K8SeS3 (Pm-3m)

This crystal was derived from Li2S (Fm-3m) by replacing 25% of the S by Se in an ordered pattern, then replacing Li by K.

We optimised the atoms and lattice with plane-wave PBE in VASP, keeping the symmetry. We then ran the hybrid HSE06@PBE (GPAW) and LDA (Quantum ESPRESSO) on the result. For comparison we relaxed it with the machine-learned potential PET-OMat-S.

Computing times, on virtual CPUs of a shared server
Method | k-points | One run
PBE (VASP) | 3×3×3 | not given
LDA (Quantum ESPRESSO) | 3×3×3 | 5.2 min on 2 CPUs
HSE06@PBE (GPAW) | 2×2×2 | not given
PET-OMat-S | n/a | under 1 s on 1 CPU
One run is the wall time to compute the 12-atom cell from scratch, at fixed geometry with those k-points, plus any analysis of its bands, orbitals and charges, which differs between methods.

The formation energy's elemental references include the S8 molecule.

data_K8SeS3
_symmetry_space_group_name_H-M 'Pm-3m'
_symmetry_Int_Tables_number 221
_cell_length_a 7.538
_cell_length_b 7.538
_cell_length_c 7.538
_cell_angle_alpha 90
_cell_angle_beta 90
_cell_angle_gamma 90
loop_
_atom_site_label
_atom_site_fract_x
_atom_site_fract_y
_atom_site_fract_z
K1 0.2533 0.2533 0.2533
Se1 0 0 0
S1 0 0.5 0.5

Property | Method and value
Band gap (eV) | PBE gives 2.24, HSE06@PBE gives 3.11, LDA gives 1.98
Formation energy (eV/atom) | PBE gives −1.072, PET-OMat-S gives −1.077
Volume per atom (Å³) | PBE gives 35.70, PET-OMat-S gives 35.73
Bulk modulus (GPa) | PBE gives 18, PET-OMat-S gives 17
Harmonic-mean electron mass (m_e) | PBE gives 0.350
Shear modulus (GPa) | PBE gives 9, PET-OMat-S gives 8
Debye temperature from elasticity (K) | PBE gives 223, PET-OMat-S gives 213
Highest TO phonon at Γ (cm⁻¹) | PBE gives 170, PET-OMat-S gives 166

In PBE the gap is direct; the valence edge is mainly S p; the conduction edge is mainly K s and S s.

At 0 K, PBE finds no imaginary vibration at the zone centre.